Relaxed structures: MoReS3Se

One point defect at a time was put into MoReS3Se: S vacancy (site 3 of 6); S-on-Re antisite (next to 6 S); Mo-on-Re antisite (next to 6 S). The perfect cell has 24 atoms. Its lattice was held, and the atoms relaxed.

MoReS3Se (Cm), relaxed in r2SCAN+D3(BJ):
{"group": "Cm", "cell": {"a": 25.512, "b": 3.173, "c": 5.557, "beta": 102.45}, "sites": [["Mo", "2a", 0.1286, 0, 0.8153], ["Mo", "2a", 0.3739, 0, 0.6897], ["Re", "2a", 0.129, 0.5, 0.2743], ["Re", "2a", 0.3736, 0.5, 0.2256], ["S", "2a", 0.1871, 0, 0.5197], ["S", "2a", 0.1927, 0.5, 0.0251], ["S", "2a", 0.3099, 0.5, 0.4771], ["S", "2a", 0.3143, 0, 0.982], ["S", "2a", 0.4333, 0, 0.1008], ["S", "2a", 0.4377, 0.5, 0.6024], ["Se", "2a", 0.057, 0.5, 0.8913], ["Se", "2a", 0.0622, 0, 0.3969]]}

MoReS3Se (Cm), relaxed in rVV10:
{"group": "Cm", "cell": {"a": 25.754, "b": 3.218, "c": 5.636, "beta": 102.45}, "sites": [["Mo", "2a", 0.129, 0, 0.8155], ["Mo", "2a", 0.3737, 0, 0.6887], ["Re", "2a", 0.1294, 0.5, 0.275], ["Re", "2a", 0.3734, 0.5, 0.226], ["S", "2a", 0.1879, 0, 0.5204], ["S", "2a", 0.1935, 0.5, 0.0253], ["S", "2a", 0.3091, 0.5, 0.4769], ["S", "2a", 0.3138, 0, 0.9812], ["S", "2a", 0.4336, 0, 0.1003], ["S", "2a", 0.4382, 0.5, 0.6027], ["Se", "2a", 0.0564, 0.5, 0.8911], ["Se", "2a", 0.0614, 0, 0.3968]]}

A neutral S vacancy (site 3 of 6) in MoReS3Se (Cm), 24-atom cell, relaxed in r2SCAN+D3(BJ):
23
Lattice="0 -6.3464 0 1.1304 -3.1732 -5.4409 11.6358 -1.5866 5.2273" pbc="T T T"
S 2.526 -4.76 -4.226
Re 3.868 -6.294 -2.994
Re 3.868 -3.225 -2.994
S 8.265 -9.521 -2.075
S 8.26 -6.346 -2.079
S 1.955 -6.351 -1.56
S 1.955 -3.169 -1.559
S 4.93 -6.32 -0.873
S 4.931 -3.199 -0.873
Mo 3.225 -4.76 -0.26
Mo 3.239 -1.587 -0.304
Re 9.465 -6.344 -0.057
Re 9.452 -9.521 -0.046
S 7.83 -7.927 0.669
S 7.826 -4.765 0.673
Se 10.879 -7.933 1.31
Se 10.878 -4.759 1.313
S 4.391 -1.587 1.829
S 4.304 -4.76 1.863
Mo 8.859 -7.937 2.887
Mo 8.859 -4.757 2.891
Se 10.439 -3.173 4.046
Se 10.43 -6.347 4.057

A neutral S vacancy (site 3 of 6) in MoReS3Se (Cm), 24-atom cell, relaxed in rVV10:
23
Lattice="0 -6.4354 0 1.1497 -3.2177 -5.5176 11.7437 -1.6089 5.2821" pbc="T T T"
S 2.549 -4.827 -4.291
Re 3.907 -6.391 -3.038
Re 3.907 -3.263 -3.038
S 8.329 -9.654 -2.125
S 8.327 -6.434 -2.127
S 1.965 -6.44 -1.582
S 1.965 -3.214 -1.582
S 4.995 -6.415 -0.889
S 4.995 -3.239 -0.888
Mo 3.266 -4.827 -0.274
Mo 3.273 -1.609 -0.314
Re 9.54 -9.655 -0.067
Re 9.553 -6.433 -0.074
S 7.892 -8.039 0.664
S 7.887 -4.831 0.666
Se 11.003 -8.045 1.319
Se 11.003 -4.825 1.322
S 4.357 -4.827 1.882
S 4.439 -1.609 1.851
Mo 8.937 -8.046 2.914
Mo 8.936 -4.824 2.917
Se 10.55 -6.436 4.103
Se 10.556 -3.217 4.091

A neutral S-on-Re antisite (next to 6 S) in MoReS3Se (Cm), 24-atom cell, relaxed in r2SCAN+D3(BJ):
24
Lattice="0 -6.3464 0 1.1304 -3.1732 -5.4409 11.6358 -1.5866 5.2273" pbc="T T T"
S 2.505 -4.764 -4.265
S 2.497 -7.879 -4.237
Re 3.826 -6.346 -3.042
S 3.794 -3.75 -2.635
S 8.333 -9.488 -2.062
S 8.22 -6.322 -2.124
S 1.959 -6.327 -1.534
S 1.89 -3.132 -1.484
S 4.937 -6.332 -0.909
S 4.991 -3.135 -0.829
Mo 3.243 -4.714 -0.257
Mo 3.254 -1.576 -0.305
Re 9.488 -6.329 -0.141
Re 9.448 -9.488 0.023
S 7.825 -7.871 0.646
S 7.829 -4.77 0.639
Se 10.891 -7.883 1.29
Se 10.885 -4.76 1.279
S 4.376 -4.712 1.827
S 4.409 -1.599 1.802
Mo 8.866 -7.967 2.848
Mo 8.869 -4.668 2.842
Se 10.372 -6.316 4.042
Se 10.489 -3.147 4.023

A neutral S-on-Re antisite (next to 6 S) in MoReS3Se (Cm), 24-atom cell, relaxed in rVV10:
24
Lattice="0 -6.4354 0 1.1497 -3.2177 -5.5176 11.7437 -1.6089 5.2821" pbc="T T T"
S 2.511 -7.993 -4.3
S 2.518 -4.833 -4.341
Re 3.862 -6.437 -3.094
S 3.855 -3.81 -2.662
S 8.357 -9.626 -2.145
S 8.348 -6.414 -2.147
S 1.968 -6.409 -1.559
S 1.888 -3.165 -1.497
S 4.994 -6.413 -0.925
S 5.058 -3.174 -0.82
Mo 3.269 -4.771 -0.258
Mo 3.287 -1.589 -0.315
Re 9.553 -9.609 -0.072
Re 9.554 -6.427 -0.078
S 7.878 -8.017 0.637
S 7.895 -4.802 0.626
Se 11.031 -8.018 1.302
Se 11.014 -4.801 1.283
S 4.471 -1.633 1.82
S 4.425 -4.777 1.853
Mo 8.947 -8.023 2.865
Mo 8.948 -4.8 2.867
Se 10.545 -6.41 4.07
Se 10.546 -3.194 4.067

A neutral Mo-on-Re antisite (next to 6 S) in MoReS3Se (Cm), 24-atom cell, relaxed in r2SCAN+D3(BJ):
24
Lattice="0 -6.3464 0 1.1304 -3.1732 -5.4409 11.6358 -1.5866 5.2273" pbc="T T T"
S 2.522 -7.92 -4.203
S 2.522 -4.773 -4.203
Re 3.842 -6.346 -2.996
Mo 3.836 -3.173 -2.973
S 8.24 -9.519 -2.095
S 8.238 -6.347 -2.094
S 1.968 -6.346 -1.512
S 1.937 -3.173 -1.499
S 4.961 -6.346 -0.887
S 4.986 -3.173 -0.861
Mo 3.27 -4.742 -0.277
Mo 3.27 -1.604 -0.278
Re 9.453 -9.521 -0.079
Re 9.455 -6.345 -0.082
S 7.822 -7.932 0.657
S 7.821 -4.761 0.659
Se 10.858 -7.933 1.298
Se 10.86 -4.76 1.299
S 4.394 -4.747 1.857
S 4.394 -1.599 1.857
Mo 8.84 -7.935 2.886
Mo 8.84 -4.758 2.887
Se 10.432 -6.348 4.038
Se 10.435 -3.172 4.038

A neutral Mo-on-Re antisite (next to 6 S) in MoReS3Se (Cm), 24-atom cell, relaxed in rVV10:
24
Lattice="0 -6.4354 0 1.1497 -3.2177 -5.5176 11.7437 -1.6089 5.2821" pbc="T T T"
S 2.541 -8.033 -4.271
S 2.541 -4.838 -4.271
Re 3.886 -6.436 -3.044
Mo 3.879 -3.218 -3.021
S 8.308 -9.653 -2.142
S 8.307 -6.436 -2.14
S 1.978 -6.435 -1.539
S 1.949 -3.218 -1.528
S 5.024 -6.435 -0.901
S 5.048 -3.218 -0.878
Mo 3.304 -4.808 -0.287
Mo 3.304 -1.627 -0.287
Re 9.54 -9.655 -0.096
Re 9.542 -6.433 -0.097
S 7.885 -8.043 0.652
S 7.882 -4.828 0.654
Se 10.983 -8.044 1.307
Se 10.987 -4.826 1.31
S 4.448 -4.815 1.878
S 4.448 -1.62 1.878
Mo 8.918 -8.046 2.912
Mo 8.917 -4.825 2.912
Se 10.55 -6.437 4.086
Se 10.552 -3.216 4.086
